ZnSbP (R3m)

This crystal was derived from HgAsP (Cm) by replacing As by Sb, then replacing Hg by Zn.

How was it computed?
PBEsol: plane-wave DFT (our DFT code), gave the structure
TASK: meta-GGA DFT (VASP), at the PBEsol geometry

Computing times, on virtual CPUs of a shared Intel Xeon server
Method | k-points | One run
PBEsol (our DFT code) | 11×11×11 | 42 s on 1 CPU
TASK (VASP) | 11×11×11 | not given
HSE06 (VASP) | 6×6×6 | not given
One run is the wall time to compute the 3-atom cell from scratch, at fixed geometry with those k-points, plus any analysis of its bands, orbitals and charges, which differs between methods.

The formation energy's elemental references include orthorhombic P. The Fermi velocity is from interpolated bands, which at times puts it 10 to 20% too low. TASK is a meta-GGA for band gaps, whose exchange depends strongly on the kinetic energy density, with LDA correlation. The density of states is a broadened average over interpolated bands, and can be 20% or more from the value at the Fermi level itself.

Where are the atoms?
The crystal is trigonal (R3m). Its primitive cell in extended XYZ format, in Å:
3
Lattice="3.1821 -1.8372 -0.0195 3.1821 1.8372 -0.0195 -2.0902 0 5.1088" pbc="T T T"
P 2.188 0 1.521
Sb 0.078 0 3.316
Zn 0.059 0 0.215

What does the calculation predict?
Property | PBEsol | TASK
Formation energy (eV/atom) | 0.138 | n/a
Volume per atom (Å³) | 19.86 | n/a
Bulk modulus (GPa) | 74 | n/a
Density of states at E_F (states/eV per atom) | 0.29 | 0.25
Shear modulus (GPa) | 28 | n/a
Debye temperature from elasticity (K) | 264 | n/a
Highest phonon at Γ (cm⁻¹) | 218 | n/a
Mean Fermi velocity (10⁵ m/s) | 9.6 | 10.4

It has no band gap in PBEsol, and the states at the Fermi level are mainly Sb p and P p. r2SCAN in our DFT code has no result, as it relaxes the parent to another structure. r2SCAN-L in the program VASP has no result, as it relaxes the parent to another structure.

What is known of its stability?
At 0 K, PBEsol finds no imaginary vibration at the zone centre. In PBEsol it is unstable against its elements.